Relaxed structures: TiCo2Ni

In TiCo2Ni, every Co atom was replaced by Ru or Ir. Each began in the structure of TiCo2Ni, and the atoms and the lattice relaxed within its symmetry.

TiCo2Ni (I-4m2), spin-polarized, relaxed in GAM (VASP) (doubtful):
{"group": "I-4m2", "cell": {"a": 3.647, "c": 7.227}, "sites": [["Co", "2b", 0, 0, 0.5], ["Co", "2d", 0, 0.5, 0.75], ["Ni", "2c", 0, 0.5, 0.25], ["Ti", "2a", 0, 0, 0]]}

TiRu2Ni (I-4m2), relaxed in PBEsol (VASP):
{"group": "I-4m2", "cell": {"a": 3.735, "c": 7.445}, "sites": [["Ni", "2c", 0, 0.5, 0.25], ["Ru", "2b", 0, 0, 0.5], ["Ru", "2d", 0, 0.5, 0.75], ["Ti", "2a", 0, 0, 0]]}

TiRu2Ni (I-4m2), relaxed in GAM (VASP):
{"group": "I-4m2", "cell": {"a": 3.778, "c": 7.549}, "sites": [["Ni", "2c", 0, 0.5, 0.25], ["Ru", "2b", 0, 0, 0.5], ["Ru", "2d", 0, 0.5, 0.75], ["Ti", "2a", 0, 0, 0]]}

TiIr2Ni (I-4m2), relaxed in PBEsol (VASP):
{"group": "I-4m2", "cell": {"a": 3.71, "c": 7.736}, "sites": [["Ir", "2b", 0, 0, 0.5], ["Ir", "2d", 0, 0.5, 0.75], ["Ni", "2c", 0, 0.5, 0.25], ["Ti", "2a", 0, 0, 0]]}

TiIr2Ni (I-4m2), relaxed in GAM (VASP):
{"group": "I-4m2", "cell": {"a": 3.739, "c": 7.834}, "sites": [["Ir", "2b", 0, 0, 0.5], ["Ir", "2d", 0, 0.5, 0.75], ["Ni", "2c", 0, 0.5, 0.25], ["Ti", "2a", 0, 0, 0]]}

TiIr2Ni (I-4m2), held on the lattice of TiCo2Ni, spin-polarized, relaxed in r2SCAN (VASP):
{"group": "I-4m2", "cell": {"a": 3.642, "c": 7.051}, "sites": [["Ir", "2b", 0, 0, 0.5], ["Ir", "2d", 0, 0.5, 0.75], ["Ni", "2c", 0, 0.5, 0.25], ["Ti", "2a", 0, 0, 0]]}

TiIr2Ni (I-4m2), held on the lattice of TiCo2Ni, spin-polarized, relaxed in PBEsol (VASP):
{"group": "I-4m2", "cell": {"a": 3.565, "c": 7.089}, "sites": [["Ir", "2b", 0, 0, 0.5], ["Ir", "2d", 0, 0.5, 0.75], ["Ni", "2c", 0, 0.5, 0.25], ["Ti", "2a", 0, 0, 0]]}

TiIr2Ni (I-4m2), held on the lattice of TiCo2Ni, spin-polarized, relaxed in GAM (VASP):
{"group": "I-4m2", "cell": {"a": 3.647, "c": 7.226}, "sites": [["Ir", "2b", 0, 0, 0.5], ["Ir", "2d", 0, 0.5, 0.75], ["Ni", "2c", 0, 0.5, 0.25], ["Ti", "2a", 0, 0, 0]]}
